Relaxed structures: AuCu2Zn

In AuCu2Zn, one Zn atom in 8 was replaced by Ga, Ag or In. All runs used one cell of 32 atoms, in which the atoms and the lattice relaxed.

AuCu2Zn (Pmm2), relaxed in r2SCAN:
{"group": "Pmm2", "cell": {"a": 2.767, "b": 3.554, "c": 5.518}, "sites": [["Au", "1a", 0, 0, 0.5087], ["Cu", "1a", 0, 0, 0.9999], ["Cu", "1d", 0.5, 0.5, 0.7808], ["Zn", "1d", 0.5, 0.5, 0.2332]]}

AuCu2Zn (Pmm2), relaxed in PBEsol:
{"group": "Pmm2", "cell": {"a": 2.743, "b": 3.558, "c": 5.466}, "sites": [["Au", "1a", 0, 0, 0.5088], ["Cu", "1a", 0, 0, 0.0002], ["Cu", "1d", 0.5, 0.5, 0.7793], ["Zn", "1d", 0.5, 0.5, 0.2343]]}

AuCu2Zn (Pmm2), relaxed in HSE06:
{"group": "Pmm2", "cell": {"a": 2.782, "b": 3.641, "c": 5.526}, "sites": [["Au", "1a", 0, 0, 0.5082], ["Cu", "1a", 0, 0, 0.9999], ["Cu", "1d", 0.5, 0.5, 0.7768], ["Zn", "1d", 0.5, 0.5, 0.2377]]}

Ga substituting for Zn in AuCu2Zn (Pmm2), 1 in 8, relaxed in r2SCAN:
{"group": "Fmm2", "cell": {"a": 11.183, "b": 14.002, "c": 11.114}, "sites": [["Au", "16e", 0.1249, 0.125, 0.995], ["Au", "16e", 0.1252, 0.1249, 0.4958], ["Cu", "4a", 0, 0, 0.3585], ["Cu", "4a", 0, 0, 0.8592], ["Cu", "8b", 0.25, 0.25, 0.3597], ["Cu", "8c", 0, 0.2498, 0.3593], ["Cu", "8d", 0.2496, 0, 0.3594], ["Cu", "16e", 0.1251, 0.1252, 0.2503], ["Cu", "16e", 0.1258, 0.1255, 0.75], ["Ga", "4a", 0, 0, 0.6352], ["Zn", "4a", 0, 0, 0.1334], ["Zn", "8b", 0.25, 0.25, 0.1335], ["Zn", "8c", 0, 0.2489, 0.1337], ["Zn", "8d", 0.2474, 0, 0.1337]]}

Ga substituting for Zn in AuCu2Zn (Pmm2), 1 in 8, relaxed in PBEsol:
{"group": "Fmm2", "cell": {"a": 11.079, "b": 14.066, "c": 10.986}, "sites": [["Au", "16e", 0.1249, 0.125, 0.9951], ["Au", "16e", 0.1252, 0.1249, 0.4958], ["Cu", "4a", 0, 0, 0.3593], ["Cu", "4a", 0, 0, 0.86], ["Cu", "8b", 0.25, 0.25, 0.3604], ["Cu", "8c", 0, 0.2499, 0.3601], ["Cu", "8d", 0.2495, 0, 0.3603], ["Cu", "16e", 0.125, 0.1252, 0.2501], ["Cu", "16e", 0.1259, 0.1254, 0.7499], ["Ga", "4a", 0, 0, 0.6347], ["Zn", "4a", 0, 0, 0.1326], ["Zn", "8b", 0.25, 0.25, 0.1328], ["Zn", "8c", 0, 0.2492, 0.1331], ["Zn", "8d", 0.2472, 0, 0.133]]}

Ga substituting for Zn in AuCu2Zn (Pmm2), 1 in 8, relaxed in HSE06:
{"group": "Fmm2", "cell": {"a": 11.15, "b": 14.604, "c": 11.029}, "sites": [["Au", "16e", 0.1249, 0.125, 0.9953], ["Au", "16e", 0.1251, 0.1248, 0.4964], ["Cu", "4a", 0, 0, 0.3611], ["Cu", "4a", 0, 0, 0.8612], ["Cu", "8b", 0.25, 0.25, 0.3621], ["Cu", "8c", 0, 0.2496, 0.3617], ["Cu", "8d", 0.2493, 0, 0.362], ["Cu", "16e", 0.1251, 0.125, 0.25], ["Cu", "16e", 0.1254, 0.1253, 0.7499], ["Ga", "4a", 0, 0, 0.6327], ["Zn", "4a", 0, 0, 0.1306], ["Zn", "8b", 0.25, 0.25, 0.1308], ["Zn", "8c", 0, 0.2489, 0.1311], ["Zn", "8d", 0.2475, 0, 0.1309]]}

Ag substituting for Zn in AuCu2Zn (Pmm2), 1 in 8, relaxed in r2SCAN:
{"group": "Fmm2", "cell": {"a": 11.089, "b": 14.293, "c": 11.06}, "sites": [["Ag", "4a", 0, 0, 0.6349], ["Au", "16e", 0.1251, 0.1256, 0.9972], ["Au", "16e", 0.1261, 0.1287, 0.4917], ["Cu", "4a", 0, 0, 0.3606], ["Cu", "4a", 0, 0, 0.8681], ["Cu", "8b", 0.25, 0.25, 0.3586], ["Cu", "8c", 0, 0.2488, 0.8582], ["Cu", "8d", 0.2498, 0, 0.3598], ["Cu", "16e", 0.1244, 0.1248, 0.2488], ["Cu", "16e", 0.1282, 0.1264, 0.7525], ["Zn", "4a", 0, 0, 0.1336], ["Zn", "8b", 0.25, 0.25, 0.1337], ["Zn", "8c", 0, 0.2479, 0.6335], ["Zn", "8d", 0.2486, 0, 0.632]]}

Ag substituting for Zn in AuCu2Zn (Pmm2), 1 in 8, relaxed in PBEsol:
{"group": "Fmm2", "cell": {"a": 10.989, "b": 14.306, "c": 10.955}, "sites": [["Ag", "4a", 0, 0, 0.634], ["Au", "16e", 0.125, 0.1257, 0.997], ["Au", "16e", 0.126, 0.1285, 0.492], ["Cu", "4a", 0, 0, 0.3617], ["Cu", "4a", 0, 0, 0.8684], ["Cu", "8b", 0.25, 0.25, 0.3593], ["Cu", "8c", 0, 0.2489, 0.859], ["Cu", "8d", 0.2498, 0, 0.3607], ["Cu", "16e", 0.1245, 0.1247, 0.2488], ["Cu", "16e", 0.1278, 0.1262, 0.7521], ["Zn", "4a", 0, 0, 0.1331], ["Zn", "8b", 0.25, 0.25, 0.1331], ["Zn", "8c", 0, 0.2483, 0.633], ["Zn", "8d", 0.2484, 0, 0.6313]]}

Ag substituting for Zn in AuCu2Zn (Pmm2), 1 in 8, relaxed in HSE06:
{"group": "Fmm2", "cell": {"a": 11.132, "b": 14.694, "c": 11.051}, "sites": [["Ag", "4a", 0, 0, 0.6341], ["Au", "16e", 0.1251, 0.1257, 0.9972], ["Au", "16e", 0.126, 0.1282, 0.4924], ["Cu", "4a", 0, 0, 0.3629], ["Cu", "4a", 0, 0, 0.8705], ["Cu", "8b", 0.25, 0.25, 0.3608], ["Cu", "8c", 0, 0.249, 0.8605], ["Cu", "8d", 0.2497, 0, 0.8618], ["Cu", "16e", 0.1245, 0.1247, 0.2489], ["Cu", "16e", 0.1276, 0.1265, 0.752], ["Zn", "4a", 0, 0, 0.1313], ["Zn", "8b", 0.25, 0.25, 0.1312], ["Zn", "8c", 0, 0.2483, 0.631], ["Zn", "8d", 0.2482, 0, 0.6291]]}

In substituting for Zn in AuCu2Zn (Pmm2), 1 in 8, relaxed in r2SCAN:
{"group": "Fmm2", "cell": {"a": 11.228, "b": 14.103, "c": 11.163}, "sites": [["Au", "16e", 0.1246, 0.126, 0.9966], ["Au", "16e", 0.1269, 0.1296, 0.4914], ["Cu", "4a", 0, 0, 0.3593], ["Cu", "4a", 0, 0, 0.8663], ["Cu", "8b", 0.25, 0.25, 0.3583], ["Cu", "8c", 0, 0.2481, 0.8576], ["Cu", "8d", 0.2483, 0, 0.3605], ["Cu", "16e", 0.1237, 0.1255, 0.2493], ["Cu", "16e", 0.1308, 0.1264, 0.7534], ["In", "4a", 0, 0, 0.6319], ["Zn", "4a", 0, 0, 0.1333], ["Zn", "8b", 0.25, 0.25, 0.134], ["Zn", "8c", 0, 0.2487, 0.6344], ["Zn", "8d", 0.2444, 0, 0.1331]]}

In substituting for Zn in AuCu2Zn (Pmm2), 1 in 8, relaxed in PBEsol:
{"group": "Fmm2", "cell": {"a": 11.123, "b": 14.163, "c": 11.032}, "sites": [["Au", "16e", 0.1247, 0.1262, 0.9965], ["Au", "16e", 0.1268, 0.1294, 0.4917], ["Cu", "4a", 0, 0, 0.3601], ["Cu", "4a", 0, 0, 0.8675], ["Cu", "8b", 0.25, 0.25, 0.359], ["Cu", "8c", 0, 0.2482, 0.8583], ["Cu", "8d", 0.2484, 0, 0.3615], ["Cu", "16e", 0.1236, 0.1253, 0.2492], ["Cu", "16e", 0.1308, 0.1263, 0.753], ["In", "4a", 0, 0, 0.6321], ["Zn", "4a", 0, 0, 0.1324], ["Zn", "8b", 0.25, 0.25, 0.1333], ["Zn", "8c", 0, 0.2487, 0.6337], ["Zn", "8d", 0.2444, 0, 0.1322]]}

In substituting for Zn in AuCu2Zn (Pmm2), 1 in 8, relaxed in HSE06:
{"group": "Fmm2", "cell": {"a": 11.204, "b": 14.69, "c": 11.08}, "sites": [["Au", "16e", 0.1247, 0.1263, 0.9967], ["Au", "16e", 0.1266, 0.1284, 0.4926], ["Cu", "4a", 0, 0, 0.361], ["Cu", "4a", 0, 0, 0.8698], ["Cu", "8b", 0.25, 0.25, 0.3609], ["Cu", "8c", 0, 0.2489, 0.8602], ["Cu", "8d", 0.2491, 0, 0.3628], ["Cu", "16e", 0.1239, 0.1253, 0.2491], ["Cu", "16e", 0.13, 0.1267, 0.7526], ["In", "4a", 0, 0, 0.6319], ["Zn", "4a", 0, 0, 0.13], ["Zn", "8b", 0.25, 0.25, 0.1312], ["Zn", "8c", 0, 0.2491, 0.6315], ["Zn", "8d", 0.244, 0, 0.1299]]}
